Computed properties of Pb3SnO (Pm-3m)

Pb3SnO was modelled from Sr3SnO (Pm-3m) by replacing Sr by Pb.

Method
We optimised the atoms and lattice with plane-wave PBEsol, keeping the symmetry. For comparison we relaxed it with the machine-learned potential MACE-MPA-0 and r2SCAN.

Computing times, on virtual CPUs of a shared Intel Xeon (Granite Rapids) server
Method | k-points | One run
PBEsol | 7×7×7 | 8.7 s on 1 CPU
r2SCAN | 7×7×7 | 17 s on 1 CPU
HSE06 | 4×4×4 | 2 min on 1 CPU
MACE-MPA-0 | n/a | under 1 s on 1 CPU
One run is the wall time to compute the 5-atom cell from scratch, at fixed geometry with those k-points, plus any analysis of its bands, orbitals and charges, which differs between methods.

A machine-learned potential finds that this structure, once disturbed, distorts and gains at least 14 meV per atom. The density of states is a broadened average over interpolated bands, and can be 20% or more from the value at the Fermi level itself. The orbitals' densities at the program's own Fermi level add up to more than the PBEsol density of states. Two such values in three are over 10% too low, and some by half. PBEsol: This metal's shear constants change too much with the k-mesh or smearing to give.

Structure
data_Pb3SnO
_symmetry_space_group_name_H-M 'Pm-3m'
_symmetry_Int_Tables_number 221
_cell_length_a 4.999
_cell_length_b 4.999
_cell_length_c 4.999
_cell_angle_alpha 90
_cell_angle_beta 90
_cell_angle_gamma 90
loop_
_atom_site_label
_atom_site_fract_x
_atom_site_fract_y
_atom_site_fract_z
O1 0.5 0.5 0.5
Pb1 0 0.5 0.5
Sn1 0 0 0

Properties
Property | Method and value
Formation energy (eV/atom) | PBEsol gives −0.325, MACE-MPA-0 gives −0.366, r2SCAN gives −0.309
Volume per atom (Å³) | PBEsol gives 24.99, MACE-MPA-0 gives 26.09, r2SCAN gives 25.70
Bulk modulus (GPa) | PBEsol gives 61, MACE-MPA-0 gives 64, r2SCAN gives 59
Density of states at E_F (states/eV per atom) | PBEsol gives 0.21, r2SCAN gives 0.20

It has no band gap in PBEsol, and the states at the Fermi level are mainly Pb p and Sn p. With 9×9×9 k-points in place of 7×7×7, PBEsol gives a density of states at E_F of 0.26 states/eV per atom.

Stability
At 0 K, PBEsol finds no imaginary vibration at the zone centre, though r2SCAN finds it unstable, with imaginary vibration at the zone centre (down to 61i cm⁻¹).